Relaxed structures: GeSi5N8

In GeSi5N8, one N atom in 16 (site 3 of 8) was replaced by C or O. All runs used one cell of 28 atoms, in which the atoms and the lattice relaxed.

C substituting for N (site 3 of 8) in GeSi5N8 (Pm), 1 in 16, spin-polarized, relaxed in PBEsol (Quantum ESPRESSO):
28
Lattice="0 -5.9081 0 7.7479 0 0.0385 -3.8407 2.9541 6.6487" pbc="T T T"
N 5.34 -2.954 0.222
N 5.326 0 0.229
Si 5.291 -4.431 1.173
Si 5.291 -1.478 1.173
Si 2.248 -4.429 1.552
Si 2.248 -1.479 1.552
N 1.384 -2.954 1.991
N 1.395 0 1.987
N -1.048 -4.435 2.203
N 3.869 -4.406 2.166
N -1.048 -1.473 2.203
N 3.869 -1.502 2.166
Si -0.223 -2.954 2.71
Si -0.211 0 2.706
Ge 4.107 -1.497 3.984
Ge 4.107 1.497 3.984
N -0.002 -2.954 4.441
N 0.051 0 4.432
C 5.021 0 4.542
N 4.978 -2.954 4.578
N 2.398 -1.489 4.67
N 2.398 1.489 4.67
Si 1.592 -2.954 5.134
Si 1.636 0 5.128
Si -1.361 -2.954 5.522
Si -1.264 0 5.548
N -1.345 -1.484 6.477
N -1.345 1.484 6.477

O substituting for N (site 3 of 8) in GeSi5N8 (Pm), 1 in 16, spin-polarized, relaxed in PBEsol (Quantum ESPRESSO) (doubtful):
28
Lattice="0 -5.8508 0 7.7836 0 0.0167 -3.8774 2.9254 6.6967" pbc="T T T"
N 5.346 -2.925 0.2
N 5.336 0 0.22
Si 5.307 -4.386 1.165
Si 5.307 -1.464 1.165
Si 2.249 -4.386 1.543
Si 2.249 -1.465 1.543
N 1.373 -2.925 1.995
N 1.39 0 1.994
N 3.875 -4.348 2.145
N 3.875 -1.503 2.145
N -1.068 -4.393 2.218
N -1.068 -1.458 2.218
Si -0.235 -2.925 2.726
Si -0.218 0 2.718
Ge 4.08 -1.425 3.972
Ge 4.08 1.425 3.972
N -0.028 -2.925 4.463
N 0.044 0 4.453
N 4.963 -2.925 4.557
O -2.561 0 4.635
N 2.391 -1.479 4.713
N 2.391 1.479 4.713
Si 1.566 -2.925 5.174
Si 1.626 0 5.153
Si -1.403 -2.925 5.528
Si -1.209 0 5.623
N -1.377 -1.476 6.512
N -1.377 1.476 6.512
